Relaxed structures: SnCu

Films of SnCu with (11-20) faces were cut to different thicknesses. Each has the bulk's composition, and bare surfaces. The in-plane lattice was held at the bulk's, and all atoms relaxed.

The (11-20) surface of SnCu (P63/mmc), 4.1 Å film, relaxed in PBEsol (VASP):
8
Lattice="4.987 0 0 0 7.135 0 0 0 15.0596" pbc="T T F"
Sn 3.74 1.269 6.494
Sn 1.247 5.866 6.494
Cu 0 3.567 6.626
Cu 2.493 3.567 6.626
Cu 0 0 8.433
Cu 2.493 0 8.433
Sn 1.247 2.298 8.566
Sn 3.74 4.837 8.566

The (11-20) surface of SnCu (P63/mmc), 6.2 Å film, relaxed in PBEsol (VASP):
12
Lattice="4.987 0 0 0 7.135 0 0 0 17.1191" pbc="T T F"
Sn 3.74 1.172 6.511
Sn 1.247 5.963 6.511
Cu 0 3.567 6.624
Cu 2.493 3.567 6.624
Cu 0 0 8.56
Cu 2.493 0 8.56
Sn 1.247 2.295 8.56
Sn 3.74 4.84 8.56
Cu 0 3.567 10.495
Cu 2.493 3.567 10.495
Sn 3.74 1.172 10.608
Sn 1.247 5.963 10.608

The (11-20) surface of SnCu (P63/mmc), 8.2 Å film, relaxed in PBEsol (VASP):
16
Lattice="4.987 0 0 0 7.135 0 0 0 19.1787" pbc="T T F"
Sn 3.74 1.165 6.49
Sn 1.247 5.969 6.49
Cu 0 3.567 6.575
Cu 2.493 3.567 6.575
Sn 1.247 2.338 8.543
Sn 3.74 4.797 8.543
Cu 0 0 8.584
Cu 2.493 0 8.584
Sn 3.74 1.23 10.636
Cu 0 3.567 10.595
Cu 2.493 3.567 10.595
Sn 1.247 5.905 10.636
Cu 0 0 12.604
Cu 2.493 0 12.604
Sn 1.247 2.402 12.688
Sn 3.74 4.733 12.688
